Relaxed structures from a DFT study of interstitial Ti in C (Fd-3m)

They can include metastable forms and reference structures, such as a clean host or a free molecule. Learned potentials proposed many of the starting structures, and made any amorphous part.

A periodic cell (C128Ti), relaxed in HSE06:
129
Lattice="7.1195 -7.1195 0 7.1195 0 7.1195 0 -7.1195 7.1195" pbc="T T T"
C 3.1 -2.24 1.302
C 1.308 -0.45 1.3
C 6.703 -5.758 1.363
C 4.912 -3.967 1.363
C 7.541 -8.457 2.204
C 5.787 -6.658 2.224
C 4.007 -4.879 2.224
C 2.209 -3.124 2.204
C 2.968 -0.576 2.963
C 6.665 -7.558 3.103
C 4.897 -5.772 3.111
C 8.421 -5.784 3.073
C 3.111 -4.003 3.103
C 6.678 -3.989 3.116
C 1.308 -2.242 3.092
C 4.882 -2.245 3.073
C 7.583 -10.202 4
C 9.278 -8.504 3.962
C 5.787 -8.437 4.003
C 4.005 -6.66 4.001
C 7.546 -6.672 3.988
C 2.229 -4.879 4.003
C 5.783 -4.882 4
C 3.992 -3.118 3.988
C 10.039 -5.98 4.682
C 4.686 -0.629 4.681
C 6.703 -9.299 4.904
C 4.896 -7.55 4.89
C 8.421 -7.588 4.876
C 3.119 -5.772 4.89
C 6.671 -5.776 4.885
C 1.37 -3.967 4.904
C 4.891 -3.996 4.884
C 8.458 -4.01 4.883
C 3.079 -2.246 4.876
C 6.657 -2.209 4.884
C 11.08 -8.476 5.741
C 9.308 -6.702 5.742
C 7.659 -11.942 5.839
C 9.35 -10.218 5.782
C 5.846 -10.127 5.839
C 4.007 -8.437 5.782
C 7.566 -8.433 5.783
C 2.229 -6.658 5.782
C 5.783 -6.661 5.778
C 4.004 -4.881 5.779
C 7.561 -4.888 5.773
C 5.777 -3.103 5.773
C 10.247 -7.54 6.644
C 6.727 -11.062 6.719
C 4.912 -9.299 6.695
C 8.472 -9.315 6.677
C 3.111 -7.558 6.658
C 6.678 -7.546 6.672
C 1.37 -5.758 6.694
C 4.891 -5.777 6.664
C 8.458 -5.778 6.651
C 3.122 -3.989 6.672
C 6.668 -3.999 6.662
C 10.236 -3.96 6.701
C 4.89 -2.209 6.651
C 8.445 -2.223 6.65
C 6.708 -0.429 6.7
C 12.115 -5.675 6.841
C 2.209 -8.457 7.536
C 3.992 -6.672 7.542
C 7.553 -3.112 7.548
C 7.583 -13.78 7.578
C 9.351 -11.997 7.562
C 4.006 -10.202 7.578
C 7.595 -10.189 7.591
C 11.127 -10.22 7.56
C 5.786 -8.434 7.562
C 9.359 -8.425 7.561
C 12.896 -8.437 7.551
C 7.564 -6.657 7.56
C 11.144 -6.64 7.571
C 5.777 -4.888 7.557
C 9.347 -4.889 7.55
C 5.846 -11.942 7.654
C 4.882 -7.587 8.416
C 3.079 -5.784 8.415
C 8.445 -4.011 8.439
C 6.658 -2.224 8.438
C 8.472 -11.103 8.466
C 6.684 -9.314 8.466
C 10.244 -9.327 8.453
C 8.46 -7.543 8.454
C 12.018 -7.549 8.451
C 6.657 -5.778 8.451
C 10.239 -5.769 8.45
C 4.89 -4.011 8.451
C 9.279 -13.817 9.276
C 7.566 -11.997 9.347
C 11.08 -12.039 9.304
C 5.786 -10.218 9.346
C 12.896 -10.229 9.342
C 3.966 -8.504 9.275
C 11.128 -8.438 9.342
C 5.745 -6.703 9.304
C 9.347 -6.655 9.342
C 7.555 -4.889 9.343
C 9.359 -10.219 9.354
C 7.565 -8.425 9.355
C 4.688 -5.979 10.033
C 10.246 -11.137 10.241
C 8.46 -9.327 10.238
C 12.019 -9.33 10.232
C 6.651 -7.54 10.241
C 10.238 -7.549 10.231
C 8.458 -5.769 10.232
C 6.708 -3.961 10.231
C 10.879 -14.023 10.877
C 9.308 -12.038 11.078
C 7.563 -10.22 11.123
C 11.144 -10.21 11.139
C 5.745 -8.476 11.077
C 9.347 -8.438 11.124
C 7.576 -6.64 11.14
C 13.117 -11.79 11.277
Ti 11.928 -12.975 11.924
C 10.239 -9.331 12.012
C 8.458 -7.549 12.011
C 12.115 -10.94 12.107
C 6.846 -5.677 12.104
C 9.347 -10.23 12.891
C 7.555 -8.436 12.891
C 13.115 -13.622 13.109
C 11.282 -11.787 13.114

A periodic cell (C128Ti), relaxed in DD-RSH-CAM:
129
Lattice="7.1195 -7.1195 0 7.1195 0 7.1195 0 -7.1195 7.1195" pbc="T T T"
C 3.101 -2.24 1.302
C 1.308 -0.449 1.3
C 6.703 -5.757 1.363
C 4.912 -3.967 1.363
C 7.541 -8.456 2.204
C 5.787 -6.658 2.224
C 4.007 -4.879 2.224
C 2.209 -3.124 2.204
C 2.969 -0.575 2.965
C 6.666 -7.558 3.104
C 4.897 -5.772 3.112
C 8.421 -5.784 3.073
C 3.111 -4.003 3.103
C 6.678 -3.989 3.116
C 1.309 -2.241 3.093
C 4.882 -2.245 3.073
C 7.583 -10.202 4
C 9.278 -8.503 3.962
C 5.787 -8.437 4.003
C 4.005 -6.66 4.001
C 7.546 -6.672 3.989
C 2.229 -4.879 4.003
C 5.782 -4.882 4
C 3.992 -3.118 3.988
C 10.04 -5.979 4.683
C 4.687 -0.629 4.681
C 6.703 -9.299 4.905
C 4.896 -7.55 4.889
C 8.421 -7.588 4.877
C 3.119 -5.772 4.889
C 6.671 -5.776 4.885
C 1.37 -3.968 4.904
C 4.891 -3.996 4.884
C 8.458 -4.01 4.883
C 3.079 -2.246 4.877
C 6.657 -2.209 4.884
C 11.08 -8.476 5.74
C 9.308 -6.702 5.742
C 7.658 -11.943 5.839
C 9.35 -10.218 5.782
C 5.845 -10.127 5.838
C 4.007 -8.437 5.782
C 7.566 -8.433 5.782
C 2.229 -6.658 5.782
C 5.782 -6.66 5.778
C 4.004 -4.881 5.779
C 7.561 -4.887 5.773
C 5.777 -3.103 5.773
C 10.247 -7.54 6.644
C 6.727 -11.063 6.719
C 4.912 -9.299 6.695
C 8.472 -9.315 6.677
C 3.111 -7.558 6.658
C 6.678 -7.546 6.672
C 1.371 -5.758 6.694
C 4.891 -5.777 6.664
C 8.458 -5.778 6.651
C 3.122 -3.989 6.672
C 6.669 -3.999 6.662
C 10.237 -3.96 6.701
C 4.89 -2.209 6.651
C 8.445 -2.223 6.651
C 6.708 -0.428 6.7
C 12.115 -5.675 6.841
C 2.209 -8.456 7.536
C 3.992 -6.672 7.542
C 7.553 -3.112 7.549
C 7.583 -13.78 7.579
C 9.35 -11.997 7.562
C 4.006 -10.202 7.578
C 7.594 -10.189 7.59
C 11.126 -10.22 7.56
C 5.785 -8.434 7.562
C 9.358 -8.425 7.56
C 12.896 -8.437 7.551
C 7.563 -6.658 7.56
C 11.144 -6.64 7.571
C 5.777 -4.888 7.557
C 9.347 -4.889 7.551
C 5.846 -11.943 7.654
C 4.882 -7.587 8.415
C 3.079 -5.784 8.415
C 8.445 -4.011 8.439
C 6.658 -2.223 8.438
C 8.472 -11.104 8.465
C 6.683 -9.315 8.466
C 10.244 -9.327 8.453
C 8.46 -7.543 8.453
C 12.018 -7.549 8.45
C 6.657 -5.778 8.451
C 10.239 -5.769 8.45
C 4.89 -4.011 8.451
C 9.279 -13.817 9.276
C 7.566 -11.998 9.347
C 11.08 -12.039 9.305
C 5.785 -10.218 9.345
C 12.896 -10.229 9.342
C 3.966 -8.503 9.275
C 11.128 -8.438 9.342
C 5.744 -6.702 9.304
C 9.346 -6.655 9.342
C 7.555 -4.889 9.343
C 9.359 -10.219 9.354
C 7.564 -8.425 9.355
C 4.689 -5.978 10.033
C 10.246 -11.137 10.24
C 8.46 -9.327 10.238
C 12.019 -9.33 10.232
C 6.651 -7.54 10.241
C 10.238 -7.549 10.231
C 8.458 -5.769 10.232
C 6.708 -3.961 10.232
C 10.879 -14.022 10.878
C 9.308 -12.039 11.078
C 7.563 -10.22 11.123
C 11.143 -10.21 11.139
C 5.744 -8.476 11.077
C 9.347 -8.438 11.124
C 7.577 -6.64 11.14
C 13.117 -11.79 11.275
Ti 11.928 -12.974 11.925
C 10.239 -9.331 12.011
C 8.458 -7.549 12.011
C 12.116 -10.94 12.107
C 6.847 -5.677 12.104
C 9.347 -10.23 12.891
C 7.555 -8.436 12.891
C 13.115 -13.623 13.108
C 11.28 -11.787 13.114

A periodic cell (C128Ti, charge +1, net moment 1 μB), relaxed in r2SCAN with forces of up to 0.15 eV/Å left:
129
Lattice="7.1195 -7.1195 0 7.1195 0 7.1195 0 -7.1195 7.1195" pbc="T T T"
C 6.683 -5.791 1.321
C 4.899 -4.01 1.324
C 3.118 -2.229 1.328
C 1.34 -0.453 1.329
C 7.568 -8.465 2.218
C 5.788 -6.69 2.206
C 4.009 -4.902 2.212
C 2.228 -3.121 2.215
C 6.68 -7.577 3.104
C 4.905 -5.803 3.095
C 8.466 -5.791 3.104
C 3.13 -4.03 3.081
C 6.692 -4.015 3.095
C 1.338 -2.233 3.106
C 4.917 -2.239 3.083
C 3.118 -0.451 3.107
C 4.057 -3.162 3.922
C 7.566 -10.233 4.005
C 5.786 -8.464 3.998
C 9.353 -8.474 3.985
C 4.009 -6.688 3.997
C 7.576 -6.689 3.994
C 2.229 -4.925 3.976
C 5.812 -4.925 3.971
C 3.182 -2.306 4.737
C 4.942 -4.051 4.846
C 6.675 -9.346 4.903
C 4.9 -7.578 4.886
C 8.462 -7.575 4.906
C 3.133 -5.828 4.862
C 6.691 -5.803 4.881
C 10.233 -5.782 4.898
C 1.327 -4.056 4.851
C 8.463 -4.011 4.888
C 6.706 -2.24 4.872
C 4.924 -0.441 4.866
C 11.292 -8.55 5.62
C 2.354 -3.353 5.563
C 4.071 -5.002 5.716
C 5.867 -3.166 5.727
C 7.565 -12.018 5.788
C 5.782 -10.234 5.784
C 4.005 -8.461 5.78
C 7.524 -8.416 5.803
C 2.229 -6.688 5.778
C 5.789 -6.69 5.774
C 9.313 -6.645 5.797
C 7.573 -4.903 5.775
C 3.218 -4.211 6.575
C 5.059 -2.309 6.606
C 6.676 -11.114 6.672
C 4.892 -9.345 6.673
C 3.119 -7.574 6.67
C 6.642 -7.534 6.681
C 1.34 -5.795 6.668
C 4.928 -5.828 6.655
C 8.43 -5.759 6.683
C 12.008 -5.783 6.672
C 6.71 -4.031 6.66
C 10.233 -4.004 6.672
C 8.461 -2.231 6.67
C 6.682 -0.452 6.67
Ti 10.129 -9.356 6.804
C 8.239 -9.151 6.846
C 10.095 -7.392 6.804
C 4.238 -3.361 7.427
C 9.364 -12.041 7.545
C 7.57 -13.802 7.557
C 5.788 -12.017 7.557
C 4.004 -10.238 7.559
C 7.525 -10.207 7.593
C 2.227 -8.461 7.559
C 12.923 -8.476 7.551
C 5.766 -8.449 7.569
C 4.01 -6.688 7.556
C 7.508 -6.623 7.59
C 11.105 -6.645 7.588
C 5.814 -4.929 7.559
C 9.337 -4.884 7.569
C 7.572 -3.122 7.559
C 9.113 -8.23 7.79
C 8.47 -11.103 8.437
C 11.999 -7.579 8.441
C 3.123 -5.797 8.45
C 6.639 -9.337 8.484
C 4.887 -7.565 8.456
C 6.659 -5.767 8.466
C 10.224 -5.761 8.476
C 4.943 -4.059 8.461
C 8.454 -4 8.455
C 6.683 -2.234 8.451
C 8.321 -7.432 8.584
C 10.049 -9.147 8.673
C 9.348 -13.803 9.336
C 7.579 -12.018 9.324
C 11.121 -12.019 9.342
C 5.784 -10.243 9.335
C 12.903 -10.236 9.34
C 4.005 -8.461 9.336
C 9.306 -10.206 9.382
C 7.505 -8.431 9.4
C 11.097 -8.417 9.382
C 5.766 -6.668 9.353
C 9.315 -6.623 9.396
C 7.555 -4.88 9.353
C 10.235 -11.113 10.23
C 12.004 -9.346 10.23
C 4.885 -5.783 10.241
C 6.67 -3.996 10.24
C 8.421 -9.338 10.269
C 6.65 -7.553 10.259
C 10.226 -7.535 10.265
C 8.444 -5.768 10.251
C 11.116 -13.798 11.124
C 9.348 -12.016 11.115
C 12.896 -12.011 11.13
C 7.568 -10.243 11.121
C 11.121 -10.233 11.122
C 5.799 -8.464 11.108
C 9.334 -8.45 11.139
C 7.553 -6.668 11.141
C 12.011 -11.121 12.015
C 10.234 -9.346 12.014
C 8.452 -7.565 12.021
C 6.668 -5.782 12.026
C 12.903 -13.799 12.909
C 11.121 -12.013 12.903
C 9.346 -10.238 12.9
C 7.571 -8.462 12.9

A periodic cell (C128Ti, charge +1, net moment 1 μB), relaxed in r2SCAN with forces of up to 0.15 eV/Å left:
129
Lattice="7.1195 -7.1195 0 7.1195 0 7.1195 0 -7.1195 7.1195" pbc="T T T"
C 6.444 -6.028 1.202
C 4.874 -4.026 1.325
C 3.107 -2.233 1.329
C 1.315 -0.472 1.316
C 7.555 -8.466 2.222
C 5.736 -6.727 2.234
C 3.994 -4.904 2.224
C 2.218 -3.123 2.221
C 6.677 -7.569 3.114
C 4.894 -5.785 3.112
C 3.109 -4.015 3.11
C 1.329 -2.233 3.109
C 4.888 -2.24 3.099
C 3.098 -0.449 3.097
C 8.489 -5.756 3.155
C 6.697 -3.967 3.154
C 7.559 -10.24 3.999
C 5.793 -8.451 4.013
C 9.331 -8.461 3.996
C 4.008 -6.665 4.012
C 7.562 -6.664 4.004
C 2.22 -4.903 3.999
C 5.792 -4.897 4.004
C 3.996 -3.127 3.998
C 6.68 -9.349 4.896
C 4.9 -7.561 4.903
C 8.45 -7.568 4.889
C 3.111 -5.785 4.896
C 6.676 -5.784 4.896
C 10.229 -5.793 4.893
C 1.324 -4.025 4.877
C 4.89 -4.015 4.89
C 8.462 -4 4.911
C 3.1 -2.239 4.887
C 6.667 -2.239 4.889
C 4.864 -0.475 4.863
C 7.494 -12.097 5.626
C 2.231 -6.727 5.742
C 5.753 -10.23 5.758
C 9.334 -10.246 5.798
C 4.009 -8.452 5.797
C 7.563 -8.452 5.79
C 11.105 -8.472 5.774
C 5.785 -6.671 5.788
C 9.333 -6.68 5.78
C 4 -4.896 5.795
C 7.563 -4.896 5.788
C 5.776 -3.128 5.779
C 1.201 -6.028 6.449
C 6.506 -11.219 6.512
C 11.931 -5.834 6.62
C 6.605 -0.553 6.609
C 4.894 -9.349 6.682
C 8.483 -9.315 6.689
C 3.112 -7.569 6.679
C 6.676 -7.563 6.676
C 10.223 -7.572 6.667
C 4.894 -5.784 6.676
C 8.45 -5.789 6.673
C 3.154 -3.966 6.697
C 6.671 -4.012 6.673
C 10.226 -4.012 6.673
C 4.888 -2.239 6.667
C 8.447 -2.238 6.67
C 7.46 -14.001 7.466
C 5.622 -12.096 7.5
C 12.869 -8.498 7.548
C 3.995 -10.24 7.563
C 11.155 -10.203 7.573
C 2.218 -8.465 7.559
C 5.788 -8.452 7.564
C 9.367 -8.43 7.575
C 4 -6.663 7.564
C 7.562 -6.674 7.566
C 11.088 -6.7 7.551
C 5.784 -4.896 7.565
C 9.335 -4.9 7.563
C 7.558 -3.124 7.562
Ti 7.677 -12.027 7.688
C 9.559 -11.817 7.742
C 7.701 -10.062 7.697
C 4.889 -7.567 8.448
C 10.224 -5.792 8.45
C 6.668 -2.239 8.449
C 6.691 -9.314 8.48
C 10.288 -9.292 8.482
C 8.46 -7.554 8.46
C 11.984 -7.598 8.45
C 3.152 -5.757 8.486
C 6.672 -5.788 8.451
C 4.91 -4 8.463
C 8.45 -4.011 8.452
C 8.683 -10.9 8.681
C 9.326 -13.773 9.33
C 5.797 -10.248 9.334
C 12.909 -10.235 9.348
C 3.994 -8.461 9.333
C 5.778 -6.681 9.335
C 9.343 -6.67 9.347
C 7.559 -4.9 9.34
C 11.156 -12.007 9.377
C 7.573 -8.431 9.368
C 11.139 -8.437 9.358
C 9.475 -10.102 9.476
C 7.743 -11.82 9.563
C 12.031 -9.338 10.246
C 6.668 -7.572 10.224
C 10.242 -7.55 10.245
C 4.893 -5.793 10.227
C 8.449 -5.791 10.226
C 6.671 -4.012 10.228
C 10.291 -11.101 10.292
C 8.481 -9.293 10.288
C 11.105 -13.804 11.107
C 12.879 -12.029 11.094
C 5.772 -8.473 11.106
C 9.353 -8.438 11.142
C 7.548 -6.7 11.091
C 9.375 -12.007 11.161
C 7.57 -10.205 11.157
C 11.147 -10.223 11.151
C 6.619 -5.833 11.932
C 11.998 -11.134 12
C 10.243 -9.338 12.033
C 8.448 -7.596 11.986
C 12.855 -13.84 12.858
C 11.091 -12.029 12.884
C 9.344 -10.235 12.913
C 7.543 -8.498 12.873

A periodic cell (C128Ti, charge -1, net moment 1 μB), relaxed in r2SCAN with forces of up to 0.26 eV/Å left:
129
Lattice="7.1195 -7.1195 0 7.1195 0 7.1195 0 -7.1195 7.1195" pbc="T T T"
C 6.508 -5.931 1.213
C 3.103 -2.224 1.336
C 1.326 -0.456 1.315
C 4.854 -4.003 1.354
C 7.565 -8.458 2.22
C 5.765 -6.693 2.21
C 3.99 -4.891 2.232
C 2.218 -3.119 2.227
C 6.683 -7.556 3.103
C 4.906 -5.777 3.105
C 3.113 -4.014 3.114
C 6.729 -3.979 3.133
C 1.329 -2.234 3.119
C 4.889 -2.238 3.12
C 3.107 -0.461 3.119
C 8.494 -5.799 3.171
C 7.56 -10.25 4.01
C 9.334 -8.468 4.012
C 5.793 -8.439 3.99
C 4.019 -6.664 3.998
C 7.573 -6.674 4.007
C 2.24 -4.903 3.987
C 5.805 -4.891 3.996
C 3.994 -3.127 4.013
C 6.666 -9.329 4.875
C 4.9 -7.555 4.891
C 8.446 -7.561 4.889
C 3.129 -5.793 4.889
C 6.681 -5.782 4.892
C 10.242 -5.788 4.91
C 1.342 -4.056 4.874
C 4.895 -4.013 4.898
C 8.467 -4.002 4.909
C 3.093 -2.248 4.912
C 6.675 -2.237 4.891
C 4.874 -0.464 4.887
C 0.523 -5.112 5.568
C 5.709 -10.179 5.729
C 2.268 -6.753 5.732
C 9.311 -10.266 5.82
C 11.106 -8.471 5.788
C 3.992 -8.438 5.789
C 7.558 -8.428 5.763
C 5.783 -6.663 5.783
C 9.338 -6.679 5.787
C 3.998 -4.897 5.807
C 7.566 -4.893 5.787
C 5.781 -3.123 5.784
C 1.256 -6.031 6.392
C 11.971 -5.781 6.641
C 6.635 -0.52 6.626
C 6.457 -10.848 6.711
C 4.851 -9.304 6.665
C 8.404 -9.314 6.663
C 3.123 -7.57 6.672
C 10.217 -7.576 6.676
C 6.663 -7.549 6.672
C 4.894 -5.784 6.682
C 8.452 -5.785 6.676
C 3.147 -3.985 6.741
C 6.675 -4.009 6.676
C 10.228 -4.003 6.676
C 4.894 -2.232 6.679
C 8.452 -2.233 6.67
C 7.503 -13.938 7.467
C 5.639 -12.005 7.55
Ti 7.71 -11.903 7.527
C 7.345 -10.009 7.46
C 12.886 -8.48 7.549
C 3.982 -10.222 7.567
C 11.15 -10.209 7.575
C 2.22 -8.457 7.56
C 9.326 -8.46 7.57
C 5.747 -8.414 7.577
C 4.009 -6.679 7.574
C 7.559 -6.672 7.564
C 11.104 -6.683 7.554
C 5.787 -4.894 7.57
C 9.339 -4.895 7.564
C 7.563 -3.119 7.564
C 9.598 -11.88 7.832
C 12 -7.579 8.448
C 6.639 -9.281 8.477
C 10.26 -9.31 8.474
C 4.881 -7.552 8.455
C 8.449 -7.564 8.454
C 3.19 -5.81 8.504
C 6.674 -5.786 8.455
C 10.228 -5.787 8.452
C 4.914 -4.003 8.47
C 8.451 -4.008 8.455
C 6.674 -2.231 8.452
C 8.805 -11.145 8.773
C 9.349 -13.801 9.348
C 5.789 -10.233 9.348
C 12.914 -10.234 9.349
C 3.997 -8.46 9.347
C 11.134 -8.439 9.339
C 5.782 -6.678 9.346
C 9.343 -6.677 9.338
C 7.563 -4.9 9.343
C 11.177 -12.027 9.394
C 9.446 -10.128 9.448
C 7.561 -8.447 9.351
C 7.794 -11.885 9.544
C 12.027 -9.334 10.235
C 6.673 -7.581 10.219
C 10.244 -7.556 10.232
C 8.455 -5.797 10.222
C 6.676 -4.011 10.236
C 10.301 -11.099 10.3
C 8.475 -9.313 10.256
C 4.913 -5.788 10.251
C 11.118 -13.803 11.126
C 12.898 -12.022 11.119
C 7.575 -10.214 11.143
C 5.777 -8.467 11.12
C 9.349 -8.456 11.119
C 7.551 -6.713 11.083
C 9.384 -12.018 11.169
C 11.152 -10.227 11.15
C 6.638 -5.826 11.946
C 12.01 -11.12 12.006
C 10.242 -9.339 12.02
C 8.465 -7.61 11.973
C 12.875 -13.813 12.876
C 11.11 -12.014 12.894
C 9.346 -10.233 12.91
C 7.553 -8.49 12.876
